Relaxed structures: K4H3F

In K4H3F, every K atom was replaced by Na, Ag, Cs or Tl. Each began in the structure of K4H3F, and the atoms and the lattice relaxed within its symmetry.

K4H3F (I4/mmm), relaxed in r2SCAN+SOC:
{"group": "I4/mmm", "cell": {"a": 5.539, "c": 11.133}, "sites": [["F", "2b", 0, 0, 0.5], ["H", "2a", 0, 0, 0], ["H", "4d", 0, 0.5, 0.25], ["K", "4c", 0, 0.5, 0], ["K", "4e", 0, 0, 0.2613]]}

Na4H3F (I4/mmm), relaxed in PBEsol:
{"group": "I4/mmm", "cell": {"a": 4.737, "c": 9.512}, "sites": [["F", "2b", 0, 0, 0.5], ["H", "2a", 0, 0, 0], ["H", "4d", 0, 0.5, 0.25], ["Na", "4c", 0, 0.5, 0], ["Na", "4e", 0, 0, 0.2559]]}

Na4H3F (I4/mmm), relaxed in r2SCAN+SOC:
{"group": "I4/mmm", "cell": {"a": 4.726, "c": 9.493}, "sites": [["F", "2b", 0, 0, 0.5], ["H", "2a", 0, 0, 0], ["H", "4d", 0, 0.5, 0.25], ["Na", "4c", 0, 0.5, 0], ["Na", "4e", 0, 0, 0.2563]]}

Na4H3F (I4/mmm), relaxed in HSE06:
{"group": "I4/mmm", "cell": {"a": 4.749, "c": 9.536}, "sites": [["F", "2b", 0, 0, 0.5], ["H", "2a", 0, 0, 0], ["H", "4d", 0, 0.5, 0.25], ["Na", "4c", 0, 0.5, 0], ["Na", "4e", 0, 0, 0.2561]]}

Ag4H3F (I4/mmm), unstable to distortion according to a learned potential, relaxed in PBEsol:
{"group": "I4/mmm", "cell": {"a": 4.785, "c": 8.091}, "sites": [["Ag", "4c", 0, 0.5, 0], ["Ag", "4e", 0, 0, 0.2124], ["F", "2b", 0, 0, 0.5], ["H", "2a", 0, 0, 0], ["H", "4d", 0, 0.5, 0.25]]}

Ag4H3F (I4/mmm), unstable to distortion according to a learned potential, relaxed in r2SCAN+SOC:
{"group": "I4/mmm", "cell": {"a": 4.928, "c": 8.024}, "sites": [["Ag", "4c", 0, 0.5, 0], ["Ag", "4e", 0, 0, 0.2127], ["F", "2b", 0, 0, 0.5], ["H", "2a", 0, 0, 0], ["H", "4d", 0, 0.5, 0.25]]}

Ag4H3F (I4/mmm), unstable to distortion according to a learned potential, relaxed in HSE06:
{"group": "I4/mmm", "cell": {"a": 4.971, "c": 8.103}, "sites": [["Ag", "4c", 0, 0.5, 0], ["Ag", "4e", 0, 0, 0.2134], ["F", "2b", 0, 0, 0.5], ["H", "2a", 0, 0, 0], ["H", "4d", 0, 0.5, 0.25]]}

Cs4H3F (I4/mmm), relaxed in PBEsol:
{"group": "I4/mmm", "cell": {"a": 6.156, "c": 12.321}, "sites": [["Cs", "4c", 0, 0.5, 0], ["Cs", "4e", 0, 0, 0.2604], ["F", "2b", 0, 0, 0.5], ["H", "2a", 0, 0, 0], ["H", "4d", 0, 0.5, 0.25]]}

Cs4H3F (I4/mmm), relaxed in r2SCAN+SOC:
{"group": "I4/mmm", "cell": {"a": 6.254, "c": 12.539}, "sites": [["Cs", "4c", 0, 0.5, 0], ["Cs", "4e", 0, 0, 0.2627], ["F", "2b", 0, 0, 0.5], ["H", "2a", 0, 0, 0], ["H", "4d", 0, 0.5, 0.25]]}

Cs4H3F (I4/mmm), relaxed in HSE06:
{"group": "I4/mmm", "cell": {"a": 6.298, "c": 12.6}, "sites": [["Cs", "4c", 0, 0.5, 0], ["Cs", "4e", 0, 0, 0.2613], ["F", "2b", 0, 0, 0.5], ["H", "2a", 0, 0, 0], ["H", "4d", 0, 0.5, 0.25]]}

Tl4H3F (I4/mmm), unstable to distortion according to a learned potential, relaxed in PBEsol:
{"group": "I4/mmm", "cell": {"a": 5.277, "c": 10.708}, "sites": [["F", "2b", 0, 0, 0.5], ["H", "2a", 0, 0, 0], ["H", "4d", 0, 0.5, 0.25], ["Tl", "4c", 0, 0.5, 0], ["Tl", "4e", 0, 0, 0.2443]]}

Tl4H3F (I4/mmm), unstable to distortion according to a learned potential, relaxed in r2SCAN+SOC:
{"group": "I4/mmm", "cell": {"a": 5.365, "c": 10.875}, "sites": [["F", "2b", 0, 0, 0.5], ["H", "2a", 0, 0, 0], ["H", "4d", 0, 0.5, 0.25], ["Tl", "4c", 0, 0.5, 0], ["Tl", "4e", 0, 0, 0.2468]]}

Tl4H3F (I4/mmm), unstable to distortion according to a learned potential, relaxed in HSE06:
{"group": "I4/mmm", "cell": {"a": 5.483, "c": 11.046}, "sites": [["F", "2b", 0, 0, 0.5], ["H", "2a", 0, 0, 0], ["H", "4d", 0, 0.5, 0.25], ["Tl", "4c", 0, 0.5, 0], ["Tl", "4e", 0, 0, 0.2494]]}

Tl4H3F (I4/mmm), held on the lattice of K4H3F, relaxed in r2SCAN:
{"group": "I4/mmm", "cell": {"a": 5.539, "c": 11.133}, "sites": [["F", "2b", 0, 0, 0.5], ["H", "2a", 0, 0, 0], ["H", "4d", 0, 0.5, 0.25], ["Tl", "4c", 0, 0.5, 0], ["Tl", "4e", 0, 0, 0.2533]]}

Tl4H3F (I4/mmm), held on the lattice of K4H3F, relaxed in PBEsol:
{"group": "I4/mmm", "cell": {"a": 5.502, "c": 11.049}, "sites": [["F", "2b", 0, 0, 0.5], ["H", "2a", 0, 0, 0], ["H", "4d", 0, 0.5, 0.25], ["Tl", "4c", 0, 0.5, 0], ["Tl", "4e", 0, 0, 0.251]]}

Tl4H3F (I4/mmm), held on the lattice of K4H3F, relaxed in r2SCAN+SOC:
{"group": "I4/mmm", "cell": {"a": 5.539, "c": 11.133}, "sites": [["F", "2b", 0, 0, 0.5], ["H", "2a", 0, 0, 0], ["H", "4d", 0, 0.5, 0.25], ["Tl", "4c", 0, 0.5, 0], ["Tl", "4e", 0, 0, 0.2523]]}

Tl4H3F (I4/mmm), held on the lattice of K4H3F, relaxed in HSE06:
{"group": "I4/mmm", "cell": {"a": 5.572, "c": 11.183}, "sites": [["F", "2b", 0, 0, 0.5], ["H", "2a", 0, 0, 0], ["H", "4d", 0, 0.5, 0.25], ["Tl", "4c", 0, 0.5, 0], ["Tl", "4e", 0, 0, 0.252]]}
